Relaxed structures: LiLa2RuO6

A uniaxial stress strained LiLa2RuO6 along [010]. Positive strain is tensile. The atoms and the rest of the lattice relaxed, so that the only stress is the imposed one.

LiLa2RuO6 (P21/c), -1.5% uniaxial strain along [010], spin-polarized, not the ground state, relaxed in PBE:
{"group": "P2_1/c", "cell": {"a": 5.584, "b": 5.692, "c": 9.667, "beta": 125.2}, "sites": [["La", "4e", 0.2614, 0.0528, 0.2514], ["Li", "2b", 0.5, 0, 0], ["O", "4e", 0.1548, 0.0235, 0.741], ["O", "4e", 0.2385, 0.716, 0.5471], ["O", "4e", 0.3285, 0.1942, 0.5439], ["Ru", "2c", 0, 0, 0.5]]}

LiLa2RuO6 (P21/c), -0.75% uniaxial strain along [010], spin-polarized, not the ground state, relaxed in PBE:
{"group": "P2_1/c", "cell": {"a": 5.573, "b": 5.736, "c": 9.644, "beta": 125.18}, "sites": [["La", "4e", 0.2619, 0.0556, 0.2513], ["Li", "2b", 0.5, 0, 0], ["O", "4e", 0.1549, 0.0247, 0.7415], ["O", "4e", 0.237, 0.7163, 0.5475], ["O", "4e", 0.3297, 0.1922, 0.5438], ["Ru", "2c", 0, 0, 0.5]]}

LiLa2RuO6 (P21/c), +0.75% uniaxial strain along [010], spin-polarized, not the ground state, relaxed in PBE:
{"group": "P2_1/c", "cell": {"a": 5.55, "b": 5.823, "c": 9.598, "beta": 125.15}, "sites": [["La", "4e", 0.263, 0.061, 0.2511], ["Li", "2b", 0.5, 0, 0], ["O", "4e", 0.1552, 0.0269, 0.7424], ["O", "4e", 0.2339, 0.717, 0.5482], ["O", "4e", 0.3321, 0.188, 0.5436], ["Ru", "2c", 0, 0, 0.5]]}

LiLa2RuO6 (P21/c), +1.5% uniaxial strain along [010], spin-polarized, not the ground state, relaxed in PBE:
{"group": "P2_1/c", "cell": {"a": 5.54, "b": 5.866, "c": 9.574, "beta": 125.14}, "sites": [["La", "4e", 0.2635, 0.0635, 0.251], ["Li", "2b", 0.5, 0, 0], ["O", "4e", 0.1553, 0.0277, 0.7429], ["O", "4e", 0.2323, 0.7174, 0.5486], ["O", "4e", 0.3333, 0.186, 0.5436], ["Ru", "2c", 0, 0, 0.5]]}

LiLa2RuO6 (P21/c), +1.5% uniaxial strain along [010], other dimensions held, spin-polarized, not the ground state, relaxed in PBE:
{"group": "P2_1/c", "cell": {"a": 5.561, "b": 5.866, "c": 9.621, "beta": 125.17}, "sites": [["La", "4e", 0.2636, 0.0632, 0.2511], ["Li", "2b", 0.5, 0, 0], ["O", "4e", 0.153, 0.0286, 0.7419], ["O", "4e", 0.2328, 0.7175, 0.5495], ["O", "4e", 0.3331, 0.1857, 0.5441], ["Ru", "2c", 0, 0, 0.5]]}
